Relaxed structures: TiO2

In TiO2, one Ti atom in 8 was replaced by Ga, Ge or Yb. All runs used one cell of 24 atoms, in which the atoms and the lattice relaxed.

Ga substituting for Ti in TiO2 (Fd-3m), 1 in 8, spin-polarized, relaxed in r2SCAN (VASP):
{"group": "P-43m", "cell": {"a": 8.364}, "sites": [["Ga", "1a", 0, 0, 0], ["O", "4e", 0.126, 0.126, 0.874], ["O", "12i", 0.1243, 0.3749, 0.6251], ["Ti", "3c", 0, 0.5, 0.5], ["Ti", "4e", 0.2481, 0.2481, 0.7519]]}

Ga substituting for Ti in TiO2 (Fd-3m), 1 in 8, spin-polarized, relaxed in PBEsol (VASP):
{"group": "P-43m", "cell": {"a": 8.348}, "sites": [["Ga", "1a", 0, 0, 0], ["O", "4e", 0.1261, 0.1261, 0.8739], ["O", "12i", 0.1242, 0.3748, 0.6252], ["Ti", "3c", 0, 0.5, 0.5], ["Ti", "4e", 0.248, 0.248, 0.752]]}

Ge substituting for Ti in TiO2 (Fd-3m), 1 in 8, relaxed in r2SCAN (VASP):
{"group": "P-43m", "cell": {"a": 8.31}, "sites": [["Ge", "1a", 0, 0, 0], ["O", "4e", 0.1208, 0.1208, 0.8792], ["O", "12i", 0.124, 0.3735, 0.6265], ["Ti", "3c", 0, 0.5, 0.5], ["Ti", "4e", 0.2463, 0.2463, 0.7537]]}

Ge substituting for Ti in TiO2 (Fd-3m), 1 in 8, relaxed in PBEsol (VASP):
{"group": "P-43m", "cell": {"a": 8.297}, "sites": [["Ge", "1a", 0, 0, 0], ["O", "4e", 0.1212, 0.1212, 0.8788], ["O", "12i", 0.1242, 0.3736, 0.6264], ["Ti", "3c", 0, 0.5, 0.5], ["Ti", "4e", 0.2465, 0.2465, 0.7535]]}
